Relaxed structures: GeSi2O6

The amount of Al in GeSi2O6 was varied, by putting it in place of one Si atom in cells of 36 and 18 atoms. In each cell the atoms and the lattice relaxed.

Al substituting for Si in GeSi2O6 (C2), 12.5% Al, spin-polarized, relaxed in PBEsol (Quantum ESPRESSO):
36
Lattice="-0.0727 4.9881 5.5274 -0.0039 -4.9715 5.5128 8.7034 -0.0605 -0.0603" pbc="T T T"
O 3.94 0.851 1.255
Si 6.698 -1.223 1.792
Al 2.389 1.372 1.861
O 6.834 0.26 2.435
O 2.542 -2.126 2.465
O 6.183 -2.237 2.956
O 1.82 0.332 3.142
Si 6.324 1.261 3.614
Si 1.98 -1.18 3.674
O 0.523 -1.714 4.171
O 4.873 0.793 4.192
O 0.498 3.366 4.21
O 7.397 1.242 4.845
O 7.339 -3.75 4.852
O 3.023 -1.227 4.933
O 2.98 3.809 4.954
Ge 8.641 -2.751 5.44
Ge 4.29 -0.178 5.523
Ge 8.647 2.291 5.459
Ge 4.33 4.795 5.492
O 1.211 -3.711 6.076
O 5.544 -1.225 6.12
O 5.586 3.72 6.06
O 1.204 1.33 6.161
O 8.083 -1.702 6.722
O 3.719 0.865 6.801
O 8.086 3.306 6.765
Si 6.649 -1.222 7.319
Si 2.282 1.367 7.382
O 6.845 0.275 7.921
O 2.532 -1.98 7.994
O 6.162 -2.217 8.511
O 1.759 0.429 8.613
Si 6.274 1.256 9.087
Si 1.947 -1.081 9.197
O 4.82 0.73 9.592

Al substituting for Si in GeSi2O6 (C2), 25% Al, spin-polarized, relaxed in PBEsol (Quantum ESPRESSO):
18
Lattice="0.0668 -5.0497 -0.015 4.3154 2.466 -0.0636 -0.1818 0.0342 11.3217" pbc="T T T"
O 1.329 -3.688 0.483
O 3.911 0.867 1.122
Al 2.369 1.271 1.844
O 2.57 -2.338 2.801
O 1.824 0.102 3.017
Si 1.925 -1.282 3.835
O 0.436 -1.74 4.33
O 2.85 -1.159 5.178
Ge 4.187 -0.147 5.67
O 1.132 -3.648 6.345
O 3.638 0.968 6.893
Si 2.265 -3.664 7.521
O 2.444 -2.194 8.184
O 1.74 0.314 8.669
Si 1.886 -1.165 9.319
O 0.419 -1.664 9.825
O 2.888 -1.154 10.602
Ge -0.101 -2.61 11.209
